Trigonal MgGeS3 from first principles

MgGeS3 was derived from MgGeO3 (R-3) by replacing O by S.

We optimised the atoms and lattice with plane-wave PBEsol in VASP, keeping the symmetry. We then ran the hybrid HSE06@PBE (GPAW) on the result. For comparison we relaxed it with the machine-learned potential PET-OMAD-S.

Computing times, on virtual CPUs of a shared Intel Xeon server
Method | k-points | One run
PBEsol (VASP) | 6×6×6 | not given
SCAN (VASP) | 6×6×6 | not given
HSE06@PBE (GPAW) | 4×4×4 | 6 min on 6 CPUs
PET-OMAD-S | n/a | 1 s on 1 CPU
One run is the wall time to compute the 10-atom cell from scratch, at fixed geometry with those k-points, plus any analysis of its bands, orbitals and charges, which differs between methods.

The formation energy's elemental references include the S8 molecule. The thermal expansion is from quasi-harmonic theory to first order, for the perfect crystal. Against 85 measured crystals, PBEsol's mean coefficient was typically 8% off in insulators and 12% in metals, mostly too low, and one time in ten a quarter off or more. The phonons were computed in supercells, with k-meshes of their own. The learned potential's expansion is only a rough guide: typically 10% off PBEsol's, and at times a third or more.

Property | PBEsol | HSE06@PBE | PET-OMAD-S
Band gap (eV) | 0.85 | 1.71 | n/a
Formation energy (eV/atom) | −0.689 | n/a | n/a
Volume per atom (Å³) | 18.79 | n/a | 18.75
Mean linear thermal expansion coefficient at 300 K (10⁻⁶/K) | 11.0 | n/a | 10.6

In PBEsol the gap is indirect; the valence edge is mainly S p; the conduction edge is mainly S p and Ge s.

At 0 K, PBEsol finds no imaginary vibration at the zone centre.

data_MgGeS3
_symmetry_space_group_name_H-M 'R-3'
_symmetry_Int_Tables_number 148
_cell_length_a 6.172
_cell_length_b 6.172
_cell_length_c 17.085
_cell_angle_alpha 90
_cell_angle_beta 90
_cell_angle_gamma 120
loop_
_atom_site_label
_atom_site_fract_x
_atom_site_fract_y
_atom_site_fract_z
S1 0.3123 0.0223 0.247
Mg1 0 0 0.3571
Ge1 0 0 0.1562